Si24H56BiI9N4 (P-1)

This crystal was derived from C24H56BiI9N4 (P-1) by replacing C by Si.

How was it computed?
Structure relaxed by PBEsol in our DFT code. Relaxed separately: the hybrid HSE06 (our DFT code).

Computing times, on virtual CPUs of a shared AMD EPYC server
Method | k-points | One run
PBEsol (our DFT code) | 2×2×2 | 83 s on 4 CPUs
r2SCAN (VASP) | 2×2×2 | not given
r2SCAN (our DFT code) | 2×2×2 | 76 s on 6 CPUs
DD-RSH-CAM (VASP) | 1×1×1 | not given
HSE06 (our DFT code) | 2×2×2 | 2 min on 12 CPUs
HSE06 (VASP) | 1×1×1 | not given
One run is the wall time to compute the 94-atom cell from scratch, at fixed geometry with those k-points, plus any analysis of its bands, orbitals and charges, which differs between methods. One run of DD-RSH-CAM (VASP) leaves out the run for its permittivity. Semilocal runs correct the energies, forces and stresses of HSE06 (our DFT code) for a coarse k-mesh, and a single run's time leaves them out.

An atom moved by 2.4 Å as the cell relaxed, so its bonds may not be those that it was built with. The cell's proportions changed by 28% as it relaxed. A machine-learned potential finds that this structure, once disturbed, distorts and gains at least 6 meV per atom. Spin-orbit coupling is left out of the properties listed below, though the crystal holds Bi and I. The formation energy's elemental references include the I2 molecule. The HSE06 k-mesh is coarse, which can put its gap about 0.05 eV off.

What does the calculation predict?
Band gap (eV): PBEsol gives 2.17, HSE06 gives 3.03
Formation energy (eV/atom): PBEsol gives −0.120, HSE06 gives −0.121
Volume per atom (Å³): PBEsol gives 18.74, HSE06 gives 21.80
Bulk modulus (GPa): PBEsol gives 3

In PBEsol the gap is nearly direct; the valence edge is mainly I p; the conduction edge is mainly I p. In VASP, PBEsol gives a volume per atom of 18.30 Å³. The hybrid DD-RSH-CAM in the program VASP disagrees on the band gap, giving 4.08 eV. BEEF-vdW in the program VASP has no result, as its relaxation didn't settle in 14 steps. Local-orbital LDA in the program CP2K has no result, as its relaxation didn't settle in 14 steps.

What is known of its stability?
At 0 K, PBEsol finds no imaginary vibration at the zone centre.

Where are the atoms?
The crystal is triclinic (P-1). Its primitive cell in extended XYZ format, in Å:
94
Lattice="10.1295 -0.0938 -0.5426 -2.2671 10.7062 1.0355 -4.5018 0.3274 16.5411" pbc="T T T"
H 4.575 6.256 6.071
H -1.214 4.684 10.963
H 5.234 6.795 7.47
H -1.874 4.145 9.564
H 1.531 2.333 5.818
H 1.83 8.607 11.216
H 0.996 1.617 4.403
H 2.365 9.323 12.631
H 2.573 9.346 4.774
H 0.788 1.593 12.26
H 2.663 1.389 1.169
H 0.698 9.551 15.865
H 5.024 1.426 1.82
H -1.663 9.514 15.214
H 4.215 7.662 3.082
H -0.855 3.278 13.952
H 5.813 9.514 2.825
H -2.452 1.426 14.209
H -1.605 7.188 3.226
H 4.966 3.752 13.808
H -3.118 8.865 6.81
H 6.478 2.075 10.224
H 4.594 9.15 6.334
H -1.234 1.79 10.7
H 4.389 2.056 5.163
H -1.028 8.883 11.871
H 3.009 3.727 3.997
H 0.351 7.213 13.037
H -1.737 9.664 4.402
H 5.097 1.275 12.632
H -0.799 7.774 5.657
H 4.16 3.166 11.377
H 0.231 8.151 1.248
H 3.13 2.789 15.786
H 1.815 6.685 2.418
H 1.546 4.254 14.616
H 2.625 8.586 1.114
H 0.735 2.353 15.92
H 5.521 4.188 3.883
H -2.161 6.752 13.151
H 7.899 3.646 3.865
H -4.539 7.293 13.169
H -1.405 10.771 7.99
H 4.766 0.169 9.044
H 1.05 10.78 7.567
H 2.31 0.16 9.467
H 6.463 4.426 7.335
H -3.103 6.514 9.699
H -2.112 6.431 7.342
H 5.472 4.508 9.692
H 5.516 4.702 0.696
H -2.155 6.238 16.338
H 3.254 5.511 16.385
H 0.107 5.428 0.649
H 1.466 7.187 16.185
H 1.894 3.753 0.849
Si 1.368 9.472 3.885
Si 1.993 1.468 13.149
Si 3.639 1.026 2.245
Si -0.278 9.913 14.789
Si 5.603 8.145 3.401
Si -2.242 2.795 13.633
Si 7.126 6.547 2.631
Si -3.766 4.392 14.403
Si 5.687 8.328 5.728
Si -2.326 2.611 11.306
Si 3.281 2.27 4.185
Si 0.08 8.67 12.849
Si -0.55 9.17 5.188
Si 3.91 1.769 11.846
Si 1.523 8.096 2.004
Si 1.838 2.844 15.03
Si 6.906 4.741 4.105
Si -3.545 6.199 12.929
Si -0.313 10.662 6.979
Si 3.674 0.278 10.056
Si 6.913 5.447 6.339
Si -3.552 5.493 10.695
Si 6.547 5.775 0.499
Si -3.187 5.165 16.535
N 5.476 6.653 6.454
N -2.115 4.287 10.58
N 1.792 1.638 5.085
N 1.569 9.301 11.949
I 2.173 6.157 5.58
I 1.188 4.783 11.454
I 3.47 2.997 8.13
I -0.11 7.943 8.904
I -0.594 3.628 7.457
I 3.955 7.312 9.577
I 0 0 0
I -0.536 1.768 2.268
I 3.896 9.172 14.766
Bi 1.68 5.47 8.517